Relaxed structures from a DFT study of Nb on Si's site in SiO2 (P3221)

They can include metastable forms and reference structures, such as a clean host or a free molecule. Learned potentials proposed many of the starting structures, and made any amorphous part.

A periodic cell (NbO48Si23, charge -1), relaxed in DD-RSH-CAM:
72
Lattice="-4.9196 -8.521 0 -9.8392 0 0 0 0 -10.8317" pbc="T T T"
Si -11.036 -2.076 -10.817
Si -6.153 -2.063 -10.756
Si -8.419 -6.22 -10.697
O -12.105 -5.881 -10.154
O -4.824 -6.629 -10.099
O -9.649 -1.823 -10.087
O -4.757 -1.837 -10.034
O -7.115 -5.994 -9.877
O -9.641 -6.651 -9.754
O -7.22 -2.499 -9.658
O -2.284 -2.502 -9.738
Si -11.054 -6.422 -9.093
Si -8.655 -2.386 -8.976
Si -3.664 -2.299 -8.971
Si -5.885 -6.593 -8.882
O -6.718 -7.924 -8.454
O -11.59 -7.799 -8.489
O -9.149 -3.801 -8.443
O -4.069 -3.659 -8.268
O -4.448 -7.322 -7.905
O -10.969 -5.44 -7.832
O -5.937 -5.362 -7.822
O -3.523 -1.19 -7.839
O -8.669 -1.437 -7.704
Nb -12.911 -8.239 -7.273
Si -9.976 -4.367 -7.204
Si -2.56 -0.069 -7.249
Si -4.976 -4.318 -7.118
O -8.363 -7.524 -6.466
O -10.827 -3.251 -6.455
O -5.843 -3.163 -6.43
O -1.54 -0.729 -6.205
O -8.989 -5.029 -6.148
O -6.746 -0.671 -6.055
O -4.022 -5.012 -6.042
Si -13.338 -6.398 -5.375
Si -8.475 -6.343 -5.412
Si -10.97 -2.048 -5.42
Si -6.107 -1.956 -5.409
O -7.061 -6.062 -4.742
O -9.581 -1.792 -4.684
O -4.7 -1.585 -4.734
O -12.003 -5.993 -4.544
O -4.606 -6.783 -4.255
O -9.51 -6.747 -4.276
O -7.099 -2.513 -4.267
O -2.249 -2.381 -4.334
Si -6.016 -6.472 -3.608
Si -8.504 -2.223 -3.587
Si -3.656 -2.074 -3.646
Si -10.899 -6.523 -3.536
O -4.209 -3.399 -2.975
O -11.318 -7.913 -2.876
O -6.518 -7.782 -2.859
O -9 -3.545 -2.855
O -5.926 -5.287 -2.546
O -8.366 -1.048 -2.516
O -3.488 -0.967 -2.509
O -10.706 -5.44 -2.383
Si -5.035 -4.165 -1.859
Si -12.332 -8.512 -1.804
Si -7.445 -8.462 -1.76
Si -9.845 -4.281 -1.723
O -13.187 -7.318 -1.212
O -10.849 -3.243 -1.051
O -5.992 -3.174 -1.059
O -8.287 -7.368 -0.985
O -3.973 -4.81 -0.872
O -1.623 -0.744 -0.727
O -8.859 -4.877 -0.63
O -6.612 -0.709 -0.626
Si -3.609 -6.171 -0.135

A periodic cell (NbO48Si23, charge -2, net moment 1 μB), relaxed in DD-RSH-CAM:
72
Lattice="-4.9196 -8.521 0 -9.8392 0 0 0 0 -10.8317" pbc="T T T"
Si -11.02 -2.074 -10.792
Si -6.129 -2.034 -10.813
Si -8.396 -6.256 -10.662
O -12.07 -5.906 -10.178
O -9.627 -1.824 -10.091
O -4.745 -1.784 -10.069
O -4.79 -6.647 -10.01
O -7.085 -6.017 -9.861
O -9.637 -6.728 -9.765
O -7.203 -2.577 -9.792
O -2.287 -2.454 -9.713
Si -11.069 -6.531 -9.088
Si -8.592 -2.425 -9.016
Si -3.691 -2.279 -8.98
Si -5.872 -6.63 -8.793
O -11.672 -7.87 -8.539
O -6.835 -7.923 -8.463
O -9.133 -3.858 -8.539
O -4.135 -3.648 -8.325
O -10.931 -5.494 -7.867
O -4.642 -7.367 -7.778
O -5.976 -5.337 -7.787
O -3.569 -1.219 -7.799
O -8.508 -1.54 -7.75
Si -9.937 -4.411 -7.283
Si -2.589 -0.099 -7.232
Nb -13.007 -8.198 -7.132
Si -5.032 -4.25 -7.127
O -10.784 -3.292 -6.516
O -5.913 -3.064 -6.504
O -8.369 -7.59 -6.379
O -1.516 -0.775 -6.252
O -8.943 -5.056 -6.214
O -4.072 -4.817 -5.989
O -6.827 -0.615 -5.878
Si -10.945 -2.1 -5.477
Si -8.488 -6.345 -5.405
Si -13.279 -6.223 -5.41
Si -6.155 -1.94 -5.387
O -7.086 -6.061 -4.715
O -9.575 -1.847 -4.702
O -4.724 -1.639 -4.713
O -12.025 -5.765 -4.451
O -2.24 -2.409 -4.402
O -9.561 -6.681 -4.283
O -4.577 -6.67 -4.284
O -7.105 -2.59 -4.246
Si -3.623 -2.095 -3.672
Si -5.983 -6.434 -3.622
Si -8.509 -2.256 -3.584
Si -10.941 -6.445 -3.525
O -11.398 -7.855 -2.928
O -6.446 -7.755 -2.853
O -4.096 -3.421 -2.947
O -9.021 -3.549 -2.811
O -5.92 -5.245 -2.559
O -3.423 -0.947 -2.577
O -8.377 -1.053 -2.544
O -10.683 -5.47 -2.295
Si -4.986 -4.165 -1.866
Si -12.363 -8.493 -1.835
Si -7.396 -8.455 -1.783
Si -9.832 -4.299 -1.658
O -13.241 -7.342 -1.195
O -5.922 -3.115 -1.133
O -8.243 -7.378 -0.99
O -10.852 -3.274 -0.994
O -3.993 -4.842 -0.836
O -1.595 -0.766 -0.755
O -6.594 -0.685 -0.691
O -8.826 -4.897 -0.591
Si -3.608 -6.2 -0.091

A periodic cell (NbO48Si23, charge -3, net moment 2 μB), relaxed in DD-RSH-CAM:
72
Lattice="-4.9196 -8.521 0 -9.8392 0 0 0 0 -10.8317" pbc="T T T"
Si -11.014 -2.061 -10.784
Si -6.141 -2.017 -10.798
Si -8.394 -6.247 -10.702
O -12.102 -5.996 -10.092
O -9.627 -1.819 -10.08
O -4.74 -1.775 -10.086
O -4.821 -6.716 -9.977
O -9.647 -6.732 -9.851
O -7.09 -6 -9.896
O -7.212 -2.541 -9.768
O -2.294 -2.449 -9.721
Si -11.042 -6.663 -9.059
Si -8.6 -2.406 -8.98
Si -3.704 -2.281 -8.985
Si -5.925 -6.642 -8.754
O -11.499 -8.044 -8.533
O -6.974 -7.912 -8.504
O -9.128 -3.863 -8.549
O -4.137 -3.662 -8.35
O -10.852 -5.585 -7.867
O -6.045 -5.262 -7.838
O -3.607 -1.242 -7.792
O -4.848 -7.338 -7.667
O -8.572 -1.544 -7.709
Si -9.912 -4.456 -7.299
Si -2.623 -0.116 -7.239
Nb -13.074 -8.157 -7.111
Si -5.067 -4.227 -7.148
O -10.792 -3.36 -6.53
O -5.917 -3.015 -6.548
O -8.347 -7.61 -6.327
O -1.563 -0.846 -6.284
O -8.9 -5.058 -6.216
O -4.128 -4.79 -5.988
O -6.62 -0.499 -5.933
Si -10.96 -2.153 -5.505
Si -8.469 -6.344 -5.389
Si -13.291 -6.2 -5.435
Si -6.112 -1.864 -5.441
O -7.075 -6.046 -4.681
O -9.609 -1.874 -4.716
O -4.686 -1.702 -4.692
O -12.012 -5.723 -4.487
O -2.227 -2.485 -4.399
O -9.55 -6.652 -4.268
O -7.105 -2.513 -4.314
O -4.543 -6.584 -4.226
Si -3.595 -2.147 -3.655
Si -5.963 -6.413 -3.595
Si -8.498 -2.22 -3.63
Si -10.947 -6.402 -3.547
O -11.407 -7.794 -2.916
O -6.403 -7.768 -2.866
O -4.065 -3.443 -2.866
O -8.974 -3.512 -2.821
O -8.386 -1.011 -2.59
O -3.373 -0.968 -2.589
O -5.933 -5.248 -2.501
O -10.686 -5.407 -2.329
Si -12.373 -8.472 -1.851
Si -7.368 -8.453 -1.8
Si -4.982 -4.184 -1.802
Si -9.809 -4.26 -1.685
O -13.261 -7.356 -1.173
O -8.22 -7.353 -1.052
O -5.928 -3.126 -1.092
O -10.832 -3.241 -1.01
O -4.008 -4.871 -0.758
O -6.596 -0.696 -0.732
O -1.587 -0.748 -0.743
O -8.809 -4.879 -0.631
Si -3.629 -6.248 -0.028

A periodic cell (NbO48Si23, charge -3), relaxed in DD-RSH-CAM:
72
Lattice="-4.9196 -8.521 0 -9.8392 0 0 0 0 -10.8317" pbc="T T T"
Si -11.022 -2.067 -10.768
Si -6.122 -2.002 -10.827
Si -8.412 -6.279 -10.674
O -12.096 -5.92 -10.125
O -9.63 -1.812 -10.08
O -4.741 -1.755 -10.076
O -4.818 -6.684 -9.995
O -7.104 -6.035 -9.869
O -9.67 -6.775 -9.829
O -7.21 -2.563 -9.84
O -2.297 -2.427 -9.689
Si -11.083 -6.61 -9.064
Si -8.574 -2.414 -9.01
Si -3.714 -2.27 -8.97
Si -5.897 -6.659 -8.763
O -11.664 -7.953 -8.555
O -9.103 -3.875 -8.583
O -6.933 -7.93 -8.486
O -4.169 -3.648 -8.348
O -10.834 -5.548 -7.884
O -6.018 -5.318 -7.807
O -3.61 -1.237 -7.765
O -4.777 -7.397 -7.731
O -8.486 -1.586 -7.728
Si -9.88 -4.438 -7.315
Si -2.612 -0.116 -7.226
Si -5.07 -4.24 -7.138
Nb -13.084 -8.17 -7.026
O -10.747 -3.329 -6.542
O -5.949 -3.036 -6.542
O -8.354 -7.61 -6.33
O -1.527 -0.818 -6.28
O -8.875 -5.052 -6.23
O -4.132 -4.76 -5.968
O -6.823 -0.595 -5.809
Si -13.248 -6.19 -5.487
Si -10.933 -2.137 -5.511
Si -8.46 -6.336 -5.393
Si -6.172 -1.941 -5.392
O -7.061 -6.063 -4.695
O -9.586 -1.86 -4.705
O -4.729 -1.699 -4.703
O -12.003 -5.7 -4.484
O -2.234 -2.456 -4.44
O -9.545 -6.632 -4.27
O -7.116 -2.621 -4.251
O -4.52 -6.571 -4.242
Si -3.599 -2.127 -3.687
Si -10.95 -6.395 -3.552
Si -5.934 -6.406 -3.611
Si -8.508 -2.245 -3.592
O -11.407 -7.801 -2.943
O -4.04 -3.429 -2.9
O -6.385 -7.741 -2.841
O -9.029 -3.51 -2.779
O -8.365 -1.023 -2.575
O -3.369 -0.939 -2.636
O -5.93 -5.219 -2.534
O -10.699 -5.433 -2.304
Si -12.358 -8.461 -1.856
Si -7.365 -8.451 -1.808
Si -4.968 -4.165 -1.842
Si -9.838 -4.287 -1.644
O -13.243 -7.342 -1.175
O -5.892 -3.087 -1.138
O -8.23 -7.382 -1.026
O -10.862 -3.28 -0.956
O -4.008 -4.857 -0.792
O -1.598 -0.777 -0.762
O -6.567 -0.666 -0.737
O -8.827 -4.913 -0.604
Si -3.622 -6.22 -0.046

A periodic cell (NbO48Si23, charge -3, net moment 2 μB), relaxed in HSE06:
72
Lattice="-4.9196 -8.521 0 -9.8392 0 0 0 0 -10.8317" pbc="T T T"
Si -10.991 -2.031 -10.786
Si -6.12 -1.988 -10.79
Si -8.392 -6.229 -10.701
O -12.044 -6.003 -10.125
O -9.556 -1.795 -10.134
O -4.667 -1.757 -10.138
O -4.763 -6.755 -9.926
O -7.034 -5.985 -9.949
O -9.59 -6.77 -9.783
O -7.144 -2.556 -9.709
O -2.222 -2.473 -9.667
Si -11.029 -6.701 -9.037
Si -8.58 -2.412 -8.974
Si -3.679 -2.309 -8.987
Si -5.933 -6.658 -8.754
O -6.999 -7.952 -8.572
O -9.148 -3.889 -8.588
O -11.496 -8.108 -8.532
O -4.157 -3.719 -8.403
O -10.877 -5.616 -7.821
O -6.111 -5.288 -7.805
O -8.607 -1.562 -7.669
O -3.629 -1.286 -7.749
O -4.899 -7.375 -7.609
Si -9.943 -4.437 -7.297
Si -5.096 -4.233 -7.156
Si -2.651 -0.105 -7.249
Nb -13.096 -8.141 -7.115
O -10.86 -3.314 -6.576
O -5.946 -2.979 -6.598
O -8.404 -7.544 -6.4
O -8.914 -4.971 -6.166
O -1.594 -0.778 -6.224
O -4.145 -4.757 -5.964
O -6.622 -0.443 -5.912
Si -13.277 -6.201 -5.467
Si -10.952 -2.122 -5.5
Si -6.092 -1.831 -5.454
Si -8.452 -6.302 -5.395
O -9.548 -1.858 -4.767
O -4.62 -1.68 -4.756
O -7.012 -6.026 -4.738
O -11.956 -5.71 -4.541
O -7.04 -2.517 -4.278
O -2.163 -2.494 -4.328
O -9.484 -6.657 -4.215
O -4.485 -6.603 -4.186
Si -3.588 -2.174 -3.654
Si -10.935 -6.427 -3.554
Si -5.942 -6.442 -3.601
Si -8.478 -2.251 -3.635
O -11.416 -7.857 -2.97
O -6.43 -7.829 -2.921
O -8.991 -3.586 -2.884
O -4.098 -3.509 -2.927
O -8.42 -1.067 -2.534
O -3.433 -1.017 -2.529
O -5.973 -5.304 -2.446
O -10.739 -5.459 -2.274
Si -12.395 -8.473 -1.852
Si -7.407 -8.453 -1.803
Si -5.016 -4.189 -1.798
Si -9.846 -4.266 -1.694
O -13.298 -7.308 -1.234
O -8.276 -7.311 -1.102
O -10.872 -3.19 -1.071
O -5.972 -3.082 -1.138
O -4.021 -4.813 -0.703
O -1.606 -0.681 -0.688
O -6.607 -0.629 -0.674
O -8.845 -4.83 -0.583
Si -3.612 -6.23 -0.026
